Relaxed structures: InGaN2

A uniaxial stress strained InGaN2 along [1-100]. Positive strain is tensile. The atoms and the rest of the lattice relaxed, so that the only stress is the imposed one.

InGaN2 (P3m1), relaxed in revPBE+D3(BJ) (Quantum ESPRESSO):
{"group": "P3m1", "cell": {"a": 3.357, "c": 5.512}, "sites": [["Ga", "1a", 0, 0, 0.9981], ["In", "1c", "2/3", "1/3", 0.4989], ["N", "1a", 0, 0, 0.6479], ["N", "1c", "2/3", "1/3", 0.1051]]}

InGaN2 (P3m1), -1.5% uniaxial strain along [1-100], relaxed in PBEsol (VASP):
{"group": "Cm", "cell": {"a": 5.722, "b": 3.373, "c": 5.516, "beta": 90.01}, "sites": [["Ga", "2a", 0.0002, 0, 0.9974], ["In", "2a", 0.1655, 0.5, 0.4983], ["N", "2a", 0.0026, 0, 0.6492], ["N", "2a", 0.1651, 0.5, 0.1051]]}

InGaN2 (P3m1), -0.75% uniaxial strain along [1-100], relaxed in PBEsol (VASP):
{"group": "Cm", "cell": {"a": 5.766, "b": 3.363, "c": 5.508, "beta": 90.0}, "sites": [["Ga", "2a", 0.0001, 0, 0.9976], ["In", "2a", 0.1661, 0.5, 0.4988], ["N", "2a", 0.0012, 0, 0.6488], ["N", "2a", 0.1659, 0.5, 0.1049]]}

InGaN2 (P3m1), +0.75% uniaxial strain along [1-100], relaxed in PBEsol (VASP):
{"group": "Cm", "cell": {"a": 5.853, "b": 3.345, "c": 5.492, "beta": 90.0}, "sites": [["Ga", "2a", 0, 0, 0.002], ["In", "2a", 0.3328, 0, 0.5002], ["N", "2a", 0.0012, 0, 0.3522], ["N", "2a", 0.3326, 0, 0.8956]]}

InGaN2 (P3m1), +1.5% uniaxial strain along [1-100], relaxed in PBEsol (VASP):
{"group": "Cm", "cell": {"a": 5.896, "b": 3.337, "c": 5.484, "beta": 90.01}, "sites": [["Ga", "2a", 0.0001, 0, 0.0018], ["In", "2a", 0.3323, 0, 0.4997], ["N", "2a", 0.0023, 0, 0.3526], ["N", "2a", 0.332, 0, 0.8959]]}

InGaN2 (P3m1), +1.5% uniaxial strain along [1-100], relaxed in revPBE+D3(BJ) (Quantum ESPRESSO):
{"group": "Cm", "cell": {"a": 5.901, "b": 3.339, "c": 5.495, "beta": 90.0}, "sites": [["Ga", "2a", 0.0001, 0, 0.9985], ["In", "2a", 0.3323, 0, 0.4999], ["N", "2a", 0.0024, 0, 0.647], ["N", "2a", 0.3318, 0, 0.1046]]}

InGaN2 (P3m1), +1.5% uniaxial strain along [1-100], relaxed in r2SCAN (VASP):
{"group": "Cm", "cell": {"a": 5.916, "b": 3.348, "c": 5.493, "beta": 90.02}, "sites": [["Ga", "2a", 0.5, 0.5, 0.0021], ["In", "2a", 0.3323, 0, 0.499], ["N", "2a", 0.0023, 0, 0.3531], ["N", "2a", 0.332, 0, 0.8959]]}

InGaN2 (P3m1), +1.5% uniaxial strain along [1-100], relaxed in LDA (SIESTA):
{"group": "Cm", "cell": {"a": 5.865, "b": 3.318, "c": 5.459, "beta": 90.01}, "sites": [["Ga", "2a", 0.0001, 0, 0.9986], ["In", "2a", 0.3323, 0, 0.4998], ["N", "2a", 0.0024, 0, 0.6474], ["N", "2a", 0.3319, 0, 0.1043]]}

InGaN2 (P3m1), +1.5% uniaxial strain along [1-100], other dimensions held, relaxed in PBEsol (VASP):
{"group": "Cm", "cell": {"a": 5.896, "b": 3.354, "c": 5.501, "beta": 90.0}, "sites": [["Ga", "2a", 0, 0, 0.002], ["In", "2a", 0.3326, 0, 0.4996], ["N", "2a", 0.0017, 0, 0.3527], ["N", "2a", 0.3324, 0, 0.8957]]}
